Ca4GeTe4Se (I4)

This crystal was derived from Ca4GeSe5 (I4) by replacing 80% of the Se by Te in an ordered pattern.

HSE06: hybrid DFT (VASP), gave the structure
r2SCAN: meta-GGA DFT (VASP), relaxed for itself
PET-OMAD-S: machine-learned potential, relaxed for itself
PBEsol: plane-wave DFT (GPAW), relaxed for itself

Computing times, on virtual CPUs of a shared Intel Xeon server
Method | k-points | One run
HSE06 (VASP) | 2×2×2 | not given
PBEsol (GPAW) | 5×5×5 | 4.1 min on 2 CPUs
r2SCAN (VASP) | 5×5×5 | not given
PET-OMAD-S | n/a | under 1 s on 1 CPU
One run is the wall time to compute the 10-atom cell from scratch, at fixed geometry with those k-points, plus any analysis of its bands, orbitals and charges, which differs between methods. Semilocal runs correct the energies, forces and stresses of HSE06 (VASP) for a coarse k-mesh, and a single run's time leaves them out.

Spin-orbit coupling is left out of the properties listed below, though the crystal holds Te. The HSE06 k-mesh is coarse, which can put its gap about 0.1 eV off.

The crystal is tetragonal (I4). Its primitive cell in extended XYZ format, in Å:
10
Lattice="-4.9283 4.9283 3.1667 4.9283 -4.9283 3.1667 4.9283 4.9283 -3.1667" pbc="T T T"
Ca 2.862 0.94 -0.009
Ca 0.94 6.995 -0.009
Ca 2.066 3.988 3.158
Ca 3.988 -2.066 3.158
Ge 0 0 3.506
Se 0 0 6.066
Te 2.883 0.932 3.167
Te 5.86 2.045 0
Te 2.045 3.996 0
Te -0.932 2.883 3.167

Ca has 1 Se at 3.02 and 5 Te at 3.16 to 3.20 Å; Ge has 1 Se at 2.56 and 4 Te at 3.05 Å.

Property | HSE06 | r2SCAN | PET-OMAD-S | PBEsol
Band gap (eV) | 2.42 | 2.07 | n/a | 1.56
Formation energy (eV/atom) | −1.509 | −1.571 | −1.376 | −1.364
Volume per atom (Å³) | 30.77 | 30.88 | 29.51 | 29.53
Bulk modulus (GPa) | n/a | n/a | 40 | n/a
Harmonic-mean electron mass (m_e) | n/a | 0.442 | n/a | n/a
Harmonic-mean hole mass (m_e) | n/a | 0.72 | n/a | 0.68

In HSE06 the gap is indirect; the conduction edge is mainly Ca d.

At 0 K, PET-OMAD-S finds no imaginary vibration in a supercell of 80 atoms. Its HSE06 energy of mixing from Ca4GeSe5 and Ca4GeTe5 in the I4 structure is +9 meV/atom.